Relaxed structures: Ge3Si3N8

Biaxial strain was applied to Ge3Si3N8 in the (0001) plane. Positive strain is tensile. Indices refer to the conventional cell of the ordered crystal (R3). On the cubic axes of the simpler crystal in which Si and Ge aren't told apart, (0001) is of the type {111}. The atoms and the rest of the lattice relaxed, so that the only stress is the imposed one.

Ge3Si3N8 (R3), -1% biaxial strain in the (0001) plane, relaxed in PBE (Quantum ESPRESSO):
{"group": "R3", "cell": {"a": 9.351, "c": 5.828}, "sites": [["Ge", "9b", 0.0467, 0.2123, 0.5828], ["N", "3a", 0, 0, 0.0578], ["N", "3a", 0, 0, 0.5579], ["N", "9b", 0.0166, 0.5433, 0.4919], ["N", "9b", 0.0224, 0.4845, 0.969], ["Si", "9b", 0.0411, 0.8337, 0.0843]]}

Ge3Si3N8 (R3), -0.5% biaxial strain in the (0001) plane, relaxed in PBE (Quantum ESPRESSO):
{"group": "R3", "cell": {"a": 9.398, "c": 5.814}, "sites": [["Ge", "9b", 0.0459, 0.2117, 0.5829], ["N", "3a", 0, 0, 0.0589], ["N", "3a", 0, 0, 0.5594], ["N", "9b", 0.0167, 0.5436, 0.4914], ["N", "9b", 0.0228, 0.4845, 0.9688], ["Si", "9b", 0.0406, 0.8335, 0.0842]]}

Ge3Si3N8 (R3), +0.5% biaxial strain in the (0001) plane, relaxed in PBE (Quantum ESPRESSO):
{"group": "R3", "cell": {"a": 9.493, "c": 5.787}, "sites": [["Ge", "9b", 0.0443, 0.2106, 0.5832], ["N", "3a", 0, 0, 0.0609], ["N", "3a", 0, 0, 0.5621], ["N", "9b", 0.0171, 0.5442, 0.4903], ["N", "9b", 0.0236, 0.4845, 0.9682], ["Si", "9b", 0.0398, 0.8331, 0.084]]}

Ge3Si3N8 (R3), +1% biaxial strain in the (0001) plane, relaxed in PBE (Quantum ESPRESSO):
{"group": "R3", "cell": {"a": 9.54, "c": 5.774}, "sites": [["Ge", "9b", 0.0435, 0.2101, 0.5833], ["N", "3a", 0, 0, 0.0619], ["N", "3a", 0, 0, 0.5634], ["N", "9b", 0.0173, 0.5446, 0.4898], ["N", "9b", 0.024, 0.4845, 0.9679], ["Si", "9b", 0.0394, 0.8329, 0.0839]]}

Ge3Si3N8 (R3), +1% biaxial strain in the (0001) plane, other dimensions held, relaxed in PBE (Quantum ESPRESSO):
{"group": "R3", "cell": {"a": 9.54, "c": 5.8}, "sites": [["Ge", "9b", 0.044, 0.2104, 0.5832], ["N", "3a", 0, 0, 0.0621], ["N", "3a", 0, 0, 0.5635], ["N", "9b", 0.0174, 0.5449, 0.4898], ["N", "9b", 0.0241, 0.4843, 0.9678], ["Si", "9b", 0.0397, 0.833, 0.084]]}
